Relaxed structures: Ba2LaO3

The outermost plane of Ba on both faces of a (001) film of Ba2LaO3 was replaced by Ca or Sr. The film has 12 atoms in its cell. They relaxed, at the in-plane lattice that an earlier step gave it.

A (001) film of Ba2LaO3, about 12 Å thick (on the ordered crystal's own axes), relaxed in PBEsol (Quantum ESPRESSO):
12
Lattice="3.7433 0 0 0 5.3276 0 0 0 22.5957" pbc="T T F"
Ba 1.872 2.664 6.423
O 1.872 0 7.031
O 0 2.664 8.218
La 0 0 8.428
O 1.872 0 10.102
Ba 1.872 2.664 10.364
Ba 0 0 12.232
O 0 2.664 12.493
La 1.872 2.664 14.168
O 1.872 0 14.377
O 0 2.664 15.564
Ba 0 0 16.172

A (001) film of Ba2LaO3, about 12 Å thick (on the ordered crystal's own axes), relaxed in r2SCAN (VASP):
12
Lattice="3.7433 0 0 0 5.3276 0 0 0 22.5957" pbc="T T F"
Ba 1.872 2.664 6.342
O 1.872 0 6.99
O 0 2.664 8.169
La 0 0 8.39
O 1.872 0 10.101
Ba 1.872 2.664 10.345
Ba 0 0 12.25
O 0 2.664 12.494
La 1.872 2.664 14.206
O 1.872 0 14.427
O 0 2.664 15.605
Ba 0 0 16.254

A (001) film of Ba2LaO3, about 12 Å thick (on the ordered crystal's own axes), with Ca for the outermost Ba, relaxed in PBEsol (Quantum ESPRESSO):
12
Lattice="3.7433 0 0 0 5.3276 0 0 0 22.7494" pbc="T T F"
Ca 1.872 2.664 6.883
O 1.872 0 7.124
O 0 2.664 8.15
La 0 0 8.467
O 1.872 0 10.188
Ba 1.872 2.664 10.492
Ba 0 0 12.257
O 0 2.664 12.561
La 1.872 2.664 14.282
O 1.872 0 14.599
O 0 2.664 15.626
Ca 0 0 15.867

A (001) film of Ba2LaO3, about 12 Å thick (on the ordered crystal's own axes), with Ca for the outermost Ba, relaxed in r2SCAN (VASP):
12
Lattice="3.7433 0 0 0 5.3276 0 0 0 22.7494" pbc="T T F"
Ca 1.872 2.664 6.778
O 1.872 0 7.082
O 0 2.664 8.115
La 0 0 8.422
O 1.872 0 10.181
Ba 1.872 2.664 10.47
Ba 0 0 12.28
O 0 2.664 12.569
La 1.872 2.664 14.327
O 1.872 0 14.634
O 0 2.664 15.667
Ca 0 0 15.971

A (001) film of Ba2LaO3, about 12 Å thick (on the ordered crystal's own axes), with Sr for the outermost Ba, relaxed in PBEsol (Quantum ESPRESSO):
12
Lattice="3.7433 0 0 0 5.3276 0 0 0 22.7494" pbc="T T F"
Sr 1.872 2.664 6.685
O 1.872 0 7.111
O 0 2.664 8.225
La 0 0 8.481
O 1.872 0 10.183
Ba 1.872 2.664 10.463
Ba 0 0 12.286
O 0 2.664 12.567
La 1.872 2.664 14.268
O 1.872 0 14.525
O 0 2.664 15.638
Sr 0 0 16.064

A (001) film of Ba2LaO3, about 12 Å thick (on the ordered crystal's own axes), with Sr for the outermost Ba, relaxed in r2SCAN (VASP):
12
Lattice="3.7433 0 0 0 5.3276 0 0 0 22.7494" pbc="T T F"
Sr 1.872 2.664 6.576
O 1.872 0 7.066
O 0 2.664 8.192
La 0 0 8.433
O 1.872 0 10.178
Ba 1.872 2.664 10.438
Ba 0 0 12.311
O 0 2.664 12.571
La 1.872 2.664 14.316
O 1.872 0 14.557
O 0 2.664 15.683
Sr 0 0 16.173
